Crystal record: ZrAu2Zn (P4/mmm)

ZrAu2Zn was built from ScAu2Zn (P4/mmm) by replacing Sc by Zr.

How was it computed?
Our DFT code relaxed the cell in PBEsol, with our DFT code's soft PAW datasets, plane waves to 420 eV, Gaussian smearing of 0.1 eV. A copy was also relaxed with the machine-learned potential MACE-MPA-0.

Computing times, on virtual CPUs of a shared AMD EPYC server
Method | k-points | One run
PBEsol (our DFT code) | 12×12×6 | 26 s on 1 CPU
r2SCAN (our DFT code) | 12×12×6 | 37 s on 1 CPU
OFR2 (VASP) | 12×12×6 | not given
HSE06 (our DFT code) | 10×10×5 | 28 s on 4 CPUs
HISS (our DFT code) | 10×10×5 | 30 s on 4 CPUs
MACE-MPA-0 | n/a | under 1 s on 1 CPU
One run is the wall time to compute the 4-atom cell from scratch, at fixed geometry with those k-points, plus any analysis of its bands, orbitals and charges, which differs between methods.

The plasma energy is the unscreened one, from the bands' slopes on the Fermi surface, which was sampled on a fine grid of its own, and not on the k-mesh. It is not the plasmon's energy, which is shifted by transitions between bands. Among metals that have been measured, Drude fits to optical data mostly come within 10% of such values for simple and noble metals. They are up to about 40% lower for transition metals and their compounds, and lower still for strongly correlated ones. The mean over directions is a root mean square. Spin-orbit coupling can matter with Au: in tests on metals with 5d elements, it lowered the plasma energy by 5% typically and 17% at most. The resistivity is only the part that phonons cause in a perfect, ordered crystal, by the Boltzmann equation with harmonic phonons and no thermal expansion. In tests, half of 74 compounds measured 1.1 to 2 times r2SCAN's value, or 1.2 to 2.1 times PBEsol's, in part from their defects. A quarter measured more, carbides often several times as much, and a few about a third less than was computed. Spin-orbit coupling is left out, and can matter with Au: in tests with Ta, W, Re, Ir and Pt, leaving it out put the resistivity 4 to 36% low. The mean over directions is the inverse of the mean conductivity, and is near a polycrystal's value.

Where are the atoms?
data_ZrAu2Zn
_symmetry_space_group_name_H-M 'P4/mmm'
_symmetry_Int_Tables_number 123
_cell_length_a 3.106
_cell_length_b 3.106
_cell_length_c 7.099
_cell_angle_alpha 90
_cell_angle_beta 90
_cell_angle_gamma 90
loop_
_atom_site_label
_atom_site_fract_x
_atom_site_fract_y
_atom_site_fract_z
Zr1 0 0 0
Zn1 0 0 0.5
Au1 0.5 0.5 0.2755

What does the calculation predict?
Method | Formation energy (eV/atom) | Volume per atom (Å³) | Resistivity from phonons at 300 K (mean over directions), in μΩ cm | Drude plasma energy (mean over directions), in eV
PBEsol | −0.453 | 17.13 | 15.1 | 6.59
MACE-MPA-0 | −0.423 | 17.99 | n/a | n/a

It has no band gap in PBEsol. It has none in HSE06 or HISS either.

What is known of its stability?
At 0 K, PBEsol finds no imaginary vibration in a supercell of 128 atoms, though r2SCAN in our DFT code finds an imaginary vibration in a supercell of 128 atoms, which may only come from too few k-points.